Relaxed structures: MgZn2O3

Biaxial strain was applied to MgZn2O3 in the (001) plane. Positive strain is tensile. Indices refer to the conventional cell of the ordered crystal (C2/m). On the cubic axes of the simpler crystal in which Mg and Zn aren't told apart, (001) is of the type {111}. The atoms and the rest of the lattice relaxed, so that the only stress is the imposed one.

MgZn2O3 (C2/m), relaxed in PBEsol (VASP):
{"group": "C2/m", "cell": {"a": 15.619, "b": 3.011, "c": 5.208, "beta": 109.43}, "sites": [["Mg", "4i", 0.0826, 0.5, 0.2497], ["O", "2a", 0, 0, 0], ["O", "2d", 0, 0.5, 0.5], ["O", "4i", 0.1645, 0, 0.494], ["O", "4i", 0.1665, 0.5, 0.0035], ["Zn", "4i", 0.0836, 0, 0.7511], ["Zn", "4i", 0.2481, 0.5, 0.7479]]}

MgZn2O3 (C2/m), -1.5% biaxial strain in the (001) plane, relaxed in PBEsol (VASP):
{"group": "C2/m", "cell": {"a": 15.385, "b": 2.966, "c": 5.248, "beta": 108.96}, "sites": [["Mg", "4i", 0.0825, 0.5, 0.2488], ["O", "2a", 0, 0, 0], ["O", "2d", 0, 0.5, 0.5], ["O", "4i", 0.1643, 0, 0.4921], ["O", "4i", 0.1665, 0.5, 0.0032], ["Zn", "4i", 0.0837, 0, 0.7507], ["Zn", "4i", 0.2479, 0.5, 0.7474]]}

MgZn2O3 (C2/m), -0.75% biaxial strain in the (001) plane, relaxed in PBEsol (VASP):
{"group": "C2/m", "cell": {"a": 15.502, "b": 2.988, "c": 5.228, "beta": 109.2}, "sites": [["Mg", "4i", 0.0825, 0.5, 0.2492], ["O", "2a", 0, 0, 0], ["O", "2d", 0, 0.5, 0.5], ["O", "4i", 0.1644, 0, 0.493], ["O", "4i", 0.1665, 0.5, 0.0034], ["Zn", "4i", 0.0836, 0, 0.7509], ["Zn", "4i", 0.248, 0.5, 0.7476]]}

MgZn2O3 (C2/m), +0.75% biaxial strain in the (001) plane, relaxed in PBEsol (VASP):
{"group": "C2/m", "cell": {"a": 15.664, "b": 3.034, "c": 5.188, "beta": 108.92}, "sites": [["Mg", "4i", 0.0827, 0.5, 0.9151], ["O", "2a", 0, 0, 0], ["O", "2d", 0, 0.5, 0.5], ["O", "4i", 0.1646, 0, 0.8342], ["O", "4i", 0.1664, 0.5, 0.3291], ["Zn", "4i", 0.0835, 0, 0.4157], ["Zn", "4i", 0.2482, 0.5, 0.7483]]}

MgZn2O3 (C2/m), +1.5% biaxial strain in the (001) plane, relaxed in PBEsol (VASP):
{"group": "C2/m", "cell": {"a": 15.702, "b": 3.056, "c": 5.168, "beta": 108.33}, "sites": [["Mg", "4i", 0.0827, 0.5, 0.9148], ["O", "2a", 0, 0, 0], ["O", "2d", 0, 0.5, 0.5], ["O", "4i", 0.1646, 0, 0.8334], ["O", "4i", 0.1664, 0.5, 0.3288], ["Zn", "4i", 0.0835, 0, 0.4154], ["Zn", "4i", 0.2483, 0.5, 0.7482]]}

MgZn2O3 (C2/m), +1.5% biaxial strain in the (001) plane, other dimensions held, relaxed in PBEsol (VASP):
{"group": "C2/m", "cell": {"a": 15.769, "b": 3.056, "c": 5.216, "beta": 108.83}, "sites": [["Mg", "4i", 0.0827, 0.5, 0.915], ["O", "2a", 0, 0, 0], ["O", "2d", 0, 0.5, 0.5], ["O", "4i", 0.1647, 0, 0.8339], ["O", "4i", 0.1664, 0.5, 0.3294], ["Zn", "4i", 0.0835, 0, 0.4157], ["Zn", "4i", 0.2482, 0.5, 0.7481]]}
